Relaxed structures: ZnHgS2

In ZnHgS2, one Hg atom in 9 (site 2 of 2) was replaced by Mg, Al or Cd. All runs used one cell of 36 atoms, in which the atoms and the lattice relaxed.

ZnHgS2 (Cm), relaxed in PBE (VASP):
{"group": "Cm", "cell": {"a": 6.987, "b": 12.116, "c": 6.61, "beta": 90.02}, "sites": [["Hg", "2a", 0.3242, 0, 0.5017], ["Hg", "4b", 0.0042, 0.3289, 0.997], ["S", "2a", 0.3124, 0, 0.1091], ["S", "2a", 0.4749, 0.5, 0.641], ["S", "4b", 0.0117, 0.3218, 0.6063], ["S", "4b", 0.3448, 0.345, 0.1437], ["Zn", "2a", 0.4934, 0.5, 0.0007], ["Zn", "4b", 0.3368, 0.3368, 0.5018]]}

Mg substituting for Hg (site 2 of 2) in ZnHgS2 (Cm), 1 in 9, relaxed in PBE (VASP):
36
Lattice="6.0382 3.4862 -6.5891 -6.0398 3.49 -6.5885 -0.0025 6.9756 6.5885" pbc="T T T"
S -2.017 5.653 -10.582
S 1.87 5.891 -10.598
S -0.005 4.498 -7.53
S -4.159 4.736 -7.533
S 1.867 8.226 -7.53
S 0.001 11.458 -7.53
S 4.152 4.723 -7.31
S -1.887 8.213 -7.304
Hg 1.962 5.849 -6.569
Zn 0.033 9.322 -6.562
Hg -2.016 5.758 -6.536
S 0.145 2.41 -4.233
S -5.891 5.901 -4.224
S 0.07 9.343 -4.184
S -2.018 5.733 -3.953
S 1.87 5.891 -3.993
S 4.02 9.138 -4.009
S -4.101 9.34 -3.953
Zn -0.011 4.609 -3.31
Zn -4.063 4.682 -3.307
Hg 4.078 4.68 -3.306
Mg -1.975 8.162 -3.319
Zn 1.956 8.165 -3.308
Zn -0.007 11.566 -3.308
S 0.005 4.494 -0.944
S 1.876 8.211 -0.941
S -1.875 8.22 -0.842
Zn 0.041 2.349 -0.007
Hg -2.013 5.787 -0.002
Hg 4.03 9.239 0.019
Hg -4.051 9.318 -0.002
Zn 0.029 9.319 -0.021
Hg 1.962 5.839 0.053
Zn 0.007 4.604 3.281
Zn 1.969 8.15 3.279
Hg -1.965 8.168 3.281

Al substituting for Hg (site 2 of 2) in ZnHgS2 (Cm), 1 in 9, relaxed in PBE (VASP):
36
Lattice="6.0391 3.4867 -6.6167 -6.0436 3.4905 -6.6188 -0.001 6.9792 6.6188" pbc="T T T"
S -2.014 5.651 -10.656
S 1.868 5.905 -10.63
S -0.014 4.502 -7.554
S -4.158 4.731 -7.579
S 1.841 8.244 -7.546
S 0.001 11.432 -7.546
S -1.897 8.211 -7.386
S 4.167 4.732 -7.342
Hg -2.027 5.792 -6.588
Hg 1.976 5.846 -6.625
Zn -0.023 9.293 -6.581
S 0.155 2.416 -4.286
S -5.88 5.911 -4.277
S -0.075 9.263 -4.137
S 1.871 5.9 -4.037
S 4.032 9.135 -4.011
S -2.02 5.907 -3.918
S -3.954 9.257 -3.918
Hg 4.082 4.683 -3.369
Zn 0.02 4.635 -3.319
Zn -4.1 4.719 -3.292
Zn 1.963 8.129 -3.288
Al -1.98 8.163 -3.271
Zn -0.038 11.595 -3.288
S 0.002 4.503 -0.961
S -1.883 8.219 -0.973
S 1.876 8.206 -0.935
Zn 0.036 9.327 -0.052
Zn 0.055 2.358 -0.031
Hg -2.025 5.736 0.029
Hg 1.986 5.818 0.031
Hg -4.104 9.338 0.029
Hg 4.035 9.258 -0.006
Zn 0.021 4.559 3.327
Hg -1.948 8.182 3.311
Zn 2.008 8.169 3.3

Cd substituting for Hg (site 2 of 2) in ZnHgS2 (Cm), 1 in 9, relaxed in PBE (VASP):
36
Lattice="6.0489 3.4923 -6.6037 -6.0515 3.4978 -6.6032 -0.0035 6.9896 6.6032" pbc="T T T"
S -2.02 5.665 -10.605
S 1.874 5.903 -10.611
S 0 4.501 -7.551
S -4.173 4.744 -7.552
S 1.872 8.238 -7.551
S -0.003 11.486 -7.551
S 4.159 4.732 -7.324
S -1.893 8.229 -7.319
Hg -2.019 5.763 -6.576
Hg 1.964 5.858 -6.583
Zn 0.036 9.343 -6.598
S 0.15 2.417 -4.235
S -5.902 5.915 -4.233
S 0.13 9.397 -4.222
S -2.022 5.679 -3.993
S 1.874 5.904 -4.002
S 4.027 9.157 -4.008
S -4.166 9.393 -3.993
Zn -0.004 4.612 -3.316
Zn -4.078 4.685 -3.314
Hg 4.087 4.69 -3.311
Cd -1.974 8.183 -3.321
Zn 1.97 8.18 -3.314
Zn -0.004 11.599 -3.314
S 0 4.499 -0.949
S 1.876 8.235 -0.947
S -1.888 8.232 -0.75
Zn 0.039 2.353 -0.006
Hg -2.018 5.775 0.013
Hg 1.96 5.855 0.027
Hg -4.081 9.348 0.013
Zn 0.036 9.343 -0.008
Hg 4.033 9.257 0.02
Zn -0.004 4.612 3.289
Hg -1.967 8.187 3.289
Zn 1.97 8.177 3.287
